Relaxed structures: CuAlO2

In CuAlO2, every Cu atom was replaced by Ag, In or Au. Each began in the structure of CuAlO2, and the atoms and the lattice relaxed within its symmetry.

CuAlO2 (Pna21), relaxed in OFR2 (VASP):
{"group": "Pna2_1", "cell": {"a": 5.203, "b": 6.338, "c": 5.298}, "sites": [["Al", "4a", 0.0867, 0.6212, 0.0134], ["Cu", "4a", 0.0466, 0.171, 0.9642], ["O", "4a", 0.0452, 0.5927, 0.6842], ["O", "4a", 0.0822, 0.1419, 0.5918]]}

CuAlO2 (Pna21), relaxed in PBEsol+D3(BJ) (SIESTA):
{"group": "Pna2_1", "cell": {"a": 5.1, "b": 6.326, "c": 5.249}, "sites": [["Al", "4a", 0.093, 0.6199, 0.0108], ["Cu", "4a", 0.0733, 0.16, 0.9742], ["O", "4a", 0.0553, 0.5915, 0.6772], ["O", "4a", 0.0713, 0.1402, 0.5914]]}

AgAlO2 (Pna21), relaxed in PBEsol+D3(BJ) (SIESTA):
{"group": "Pna2_1", "cell": {"a": 5.221, "b": 6.935, "c": 5.425}, "sites": [["Ag", "4a", 0.0643, 0.1513, 0.9935], ["Al", "4a", 0.0804, 0.6245, 0.0042], ["O", "4a", 0.0303, 0.5647, 0.6923], ["O", "4a", 0.0897, 0.1593, 0.5636]]}

InAlO2 (Pna21), relaxed in PBEsol (our DFT code):
{"group": "Pna2_1", "cell": {"a": 5.592, "b": 8.014, "c": 5.64}, "sites": [["Al", "4a", 0.0377, 0.6249, 0.9896], ["In", "4a", 0.0953, 0.1189, 0.0782], ["O", "4a", 0.0346, 0.5145, 0.7162], ["O", "4a", 0.1754, 0.2141, 0.4696]]}

InAlO2 (Pna21), relaxed in r2SCAN (our DFT code):
{"group": "Pna2_1", "cell": {"a": 5.662, "b": 8.117, "c": 5.61}, "sites": [["Al", "4a", 0.0262, 0.6254, 0.9857], ["In", "4a", 0.0987, 0.1102, 0.0917], ["O", "4a", 0.0372, 0.5097, 0.7176], ["O", "4a", 0.2011, 0.228, 0.4586]]}

AuAlO2 (Pna21), relaxed in HSE06 (our DFT code):
{"group": "Pna2_1", "cell": {"a": 5.717, "b": 7.894, "c": 5.52}, "sites": [["Al", "4a", 0.0071, 0.3737, 0.5152], ["Au", "4a", 0.2082, 0.2961, 0.9521], ["O", "4a", 0.0323, 0.4415, 0.2092], ["O", "4a", 0.2393, 0.7524, 0.0771]]}

AuAlO2 (Pna21), relaxed in PBEsol (our DFT code):
{"group": "Pna2_1", "cell": {"a": 5.654, "b": 7.877, "c": 5.538}, "sites": [["Al", "4a", 0.0187, 0.625, 0.0175], ["Au", "4a", 0.1615, 0.277, 0.9482], ["O", "4a", 0.0222, 0.4364, 0.2102], ["O", "4a", 0.2072, 0.2233, 0.5777]]}

AuAlO2 (Pna21), relaxed in r2SCAN (our DFT code):
{"group": "Pna2_1", "cell": {"a": 5.685, "b": 7.882, "c": 5.538}, "sites": [["Al", "4a", 0.0064, 0.3744, 0.5149], ["Au", "4a", 0.2063, 0.293, 0.953], ["O", "4a", 0.0311, 0.4417, 0.2098], ["O", "4a", 0.2413, 0.7511, 0.0759]]}

AuAlO2 (Pna21), relaxed in OFR2 (VASP):
{"group": "Pna2_1", "cell": {"a": 5.643, "b": 7.747, "c": 5.541}, "sites": [["Al", "4a", 0.0281, 0.6258, 0.0174], ["Au", "4a", 0.1441, 0.2654, 0.9497], ["O", "4a", 0.015, 0.4358, 0.2109], ["O", "4a", 0.1882, 0.2123, 0.5756]]}
